Crystal record: Mg2TiSiN4 (Pmn21)

The starting structure is a calculated one from the Alexandria database (agm004852241).

How was it computed?
VASP relaxed the cell in HSE06, with PBE PAW potentials (N, Mg, Si, Ti_sv), a 520 eV cutoff, Gaussian smearing of 0.02 eV, 25% exact exchange screened at 0.2 1/Å, and energies, forces and stresses corrected to twice the k-points along each axis by r2SCAN's change. A copy was also relaxed with r2SCAN (VASP) and the machine-learned potential PET-OMat-S+D3(BJ).

Computing times, on virtual CPUs of a shared Intel Xeon server
Method | k-points | One run
HSE06 (VASP) | 3×3×3 | 8.9 min on 16 CPUs
r2SCAN (VASP) | 4×5×5 | 3.5 min on 2 CPUs
revTPSS (VASP) | 4×5×5 | 3.7 min on 2 CPUs
MN15-L (VASP) | 4×5×5 | 20 min on 2 CPUs
DD-RSH-CAM (VASP) | 2×3×3 | 3.2 min on 12 CPUs
PET-OMat-S+D3(BJ) | n/a | under 1 s on 1 CPU
One run is the wall time to compute the 16-atom cell from scratch, at fixed geometry with those k-points, plus any analysis of its bands, orbitals and charges, which differs between methods. One run of DD-RSH-CAM (VASP) leaves out the run for its permittivity. Semilocal runs correct the energies, forces and stresses of HSE06 (VASP) for a coarse k-mesh, and a single run's time leaves them out.

The HSE06 k-mesh is coarse, which can put its gap about 0.05 eV off.

Where are the atoms?
The crystal is orthorhombic (Pmn21). Its primitive cell in POSCAR format:
Mg2TiSiN4
1.0
6.3639 0 0
0 5.683 0
0 0 5.0437
N Mg Si Ti
8 4 2 2
Direct
0 0.6198 0.8799
0.5 0.3802 0.3799
0 0.3526 0.3571
0.5 0.6474 0.8571
0.2342 0.1892 0.9194
0.2658 0.8108 0.4194
0.7658 0.1892 0.9194
0.7342 0.8108 0.4194
0.2488 0.8298 0.9997
0.2512 0.1702 0.4997
0.7512 0.8298 0.9997
0.7488 0.1702 0.4997
0 0.3345 0.0115
0.5 0.6655 0.5115
0 0.654 0.5065
0.5 0.346 0.0065

What is known of its stability?
At 0 K, PET-OMat-S+D3(BJ) finds no imaginary vibration in a supercell of 32 atoms.

What does the calculation predict?
Band gap (eV): HSE06 gives 4.07, r2SCAN gives 3.10
Formation energy (eV/atom): HSE06 gives −1.308, r2SCAN gives −1.422, PET-OMat-S+D3(BJ) gives −1.319
Volume per atom (Å³): HSE06 gives 11.40, r2SCAN gives 11.46, PET-OMat-S+D3(BJ) gives 11.43
Bulk modulus (GPa): PET-OMat-S+D3(BJ) gives 159

In HSE06 the gap is indirect.